Relaxed structures: AuZnAs

The Zn and As atoms of AuZnAs were arranged in different patterns on the sites that they share. All patterns used one cell of 12 atoms with 8 of these sites, and the atoms and the lattice relaxed.

AuZnAs (F-43m), relaxed in r2SCAN (VASP):
{"group": "F-43m", "cell": {"a": 6.128}, "sites": [["As", "4d", 0.25, 0.25, 0.75], ["Au", "4a", 0, 0, 0], ["Zn", "4c", 0.25, 0.25, 0.25]]}

AuZnAs (F-43m), relaxed in PBEsol (VASP):
{"group": "F-43m", "cell": {"a": 6.094}, "sites": [["As", "4d", 0.25, 0.25, 0.75], ["Au", "4a", 0, 0, 0], ["Zn", "4c", 0.25, 0.25, 0.25]]}

AuZnAs (P-42m), relaxed in PBEsol (VASP):
{"group": "P-42m", "cell": {"a": 6.232, "c": 5.87}, "sites": [["As", "1c", 0, 0, 0.5], ["As", "1d", 0.5, 0.5, 0], ["As", "2e", 0, 0.5, 0], ["Au", "4n", 0.2499, 0.2499, 0.7465], ["Zn", "1a", 0, 0, 0], ["Zn", "1b", 0.5, 0.5, 0.5], ["Zn", "2f", 0, 0.5, 0.5]]}

AuZnAs (P-43m), relaxed in PBEsol (VASP):
{"group": "P-43m", "cell": {"a": 6.112}, "sites": [["As", "1b", 0.5, 0.5, 0.5], ["As", "3c", 0, 0.5, 0.5], ["Au", "4e", 0.2461, 0.2461, 0.2461], ["Zn", "1a", 0, 0, 0], ["Zn", "3d", 0, 0, 0.5]]}

AuZnAs (P4/nmm), relaxed in r2SCAN (VASP):
{"group": "P4/nmm", "origin": 2, "cell": {"a": 4.348, "c": 6.157}, "sites": [["As", "2a", 0.25, 0.75, 0], ["Au", "2c", 0.25, 0.25, 0.263], ["Zn", "2b", 0.25, 0.75, 0.5]]}

AuZnAs (P4/nmm), relaxed in PBEsol (VASP):
{"group": "P4/nmm", "origin": 2, "cell": {"a": 4.36, "c": 6.0}, "sites": [["As", "2a", 0.25, 0.75, 0], ["Au", "2c", 0.25, 0.25, 0.2592], ["Zn", "2b", 0.25, 0.75, 0.5]]}
